Relaxed structures: HfPdSi2

Films of HfPdSi2 with (010) faces were cut to different thicknesses. Each has the bulk's composition, and bare surfaces. Indices refer to the conventional cell of the ordered crystal (Pmc21). The in-plane lattice was held at the bulk's, and all atoms relaxed.

HfPdSi2 (Pmc21), relaxed in r2SCAN:
{"group": "Pmc2_1", "cell": {"a": 3.069, "b": 6.957, "c": 6.062}, "sites": [["Hf", "2a", 0, 0.0567, 0.5054], ["Pd", "2b", 0.5, 0.4372, 0.493], ["Si", "2a", 0, 0.3193, 0.1703], ["Si", "2b", 0.5, 0.2313, 0.8313]]}

HfPdSi2 (Pmc21), relaxed in PBEsol:
{"group": "Pmc2_1", "cell": {"a": 2.993, "b": 6.956, "c": 6.076}, "sites": [["Hf", "2a", 0, 0.0549, 0.5056], ["Pd", "2b", 0.5, 0.4351, 0.4924], ["Si", "2a", 0, 0.318, 0.1735], ["Si", "2b", 0.5, 0.2347, 0.8286]]}

The (010) surface of HfPdSi2 (Pmc21), 7.0 Å film, relaxed in r2SCAN:
8
Lattice="6.0625 0 0 0 3.0711 0 0 0 19.1909" pbc="T T F"
Hf 3.067 0 6.629
Si 4.985 1.536 7.672
Si 1.05 0 8.29
Pd 3.023 1.536 9.276
Pd 6.054 1.536 9.915
Si 4.081 0 10.901
Si 1.954 1.536 11.519
Hf 0.036 0 12.562

The (010) surface of HfPdSi2 (Pmc21), 7.0 Å film, relaxed in PBEsol:
8
Lattice="6.076 0 0 0 2.9932 0 0 0 19.1909" pbc="T T F"
Hf 3.065 0 6.618
Si 4.984 1.497 7.688
Si 1.085 0 8.297
Pd 3.018 1.497 9.265
Pd 6.056 1.497 9.926
Si 4.123 0 10.894
Si 1.946 1.497 11.503
Hf 0.027 0 12.573

The (010) surface of HfPdSi2 (Pmc21), 13.9 Å film, relaxed in r2SCAN:
16
Lattice="6.0625 0 0 0 3.0711 0 0 0 26.1473" pbc="T T F"
Hf 3.058 0 6.621
Si 4.992 1.536 7.664
Si 1.01 0 8.284
Pd 3.009 1.536 9.245
Pd 6.031 1.536 10.005
Si 4.098 0 10.858
Si 2.007 1.536 11.474
Hf 0.046 0 12.657
Hf 3.077 0 13.491
Si 5.038 1.536 14.673
Si 1.067 0 15.289
Pd 2.999 1.536 16.142
Pd 6.04 1.536 16.902
Si 4.041 0 17.864
Si 1.961 1.536 18.483
Hf 0.026 0 19.526

The (010) surface of HfPdSi2 (Pmc21), 13.9 Å film, relaxed in PBEsol:
16
Lattice="6.076 0 0 0 2.9932 0 0 0 26.1473" pbc="T T F"
Hf 3.064 0 6.617
Si 5.004 1.497 7.679
Si 1.04 0 8.291
Pd 3.01 1.497 9.229
Pd 6.037 1.497 10.021
Si 4.115 0 10.871
Si 1.993 1.497 11.45
Hf 0.041 0 12.672
Hf 3.079 0 13.476
Si 5.031 1.497 14.697
Si 1.077 0 15.276
Pd 2.999 1.497 16.126
Pd 6.048 1.497 16.919
Si 4.078 0 17.856
Si 1.966 1.497 18.468
Hf 0.026 0 19.53

The (010) surface of HfPdSi2 (Pmc21), 20.9 Å film, relaxed in r2SCAN:
24
Lattice="6.0625 0 0 0 3.0711 0 0 0 33.1036" pbc="T T F"
Hf 3.052 0 6.623
Si 4.987 1.536 7.668
Si 1.005 0 8.29
Pd 3.003 1.536 9.245
Pd 6.025 1.536 10.008
Si 4.09 0 10.86
Si 2.002 1.536 11.478
Hf 0.036 0 12.662
Hf 3.077 0 13.479
Si 5.051 1.536 14.682
Si 1.044 0 15.295
Pd 3.002 1.536 16.122
Pd 6.033 1.536 16.982
Si 4.076 0 17.808
Si 2.02 1.536 18.421
Hf 0.046 0 19.624
Hf 3.068 0 20.441
Si 5.034 1.536 21.625
Si 1.059 0 22.244
Pd 2.993 1.536 23.095
Pd 6.035 1.536 23.859
Si 4.036 0 24.813
Si 1.955 1.536 25.435
Hf 0.02 0 26.48

The (010) surface of HfPdSi2 (Pmc21), 20.9 Å film, relaxed in PBEsol:
24
Lattice="6.076 0 0 0 2.9932 0 0 0 33.1036" pbc="T T F"
Hf 3.054 0 6.612
Si 4.997 1.497 7.676
Si 1.038 0 8.296
Pd 3.007 1.497 9.223
Pd 6.033 1.497 10.022
Si 4.106 0 10.87
Si 1.99 1.497 11.451
Hf 0.032 0 12.677
Hf 3.086 0 13.462
Si 5.045 1.497 14.706
Si 1.064 0 15.28
Pd 3.003 1.497 16.105
Pd 6.041 1.497 16.999
Si 4.102 0 17.824
Si 2.007 1.497 18.398
Hf 0.048 0 19.642
Hf 3.07 0 20.427
Si 5.028 1.497 21.653
Si 1.068 0 22.233
Pd 2.995 1.497 23.081
Pd 6.045 1.497 23.881
Si 4.076 0 24.808
Si 1.959 1.497 25.428
Hf 0.016 0 26.492
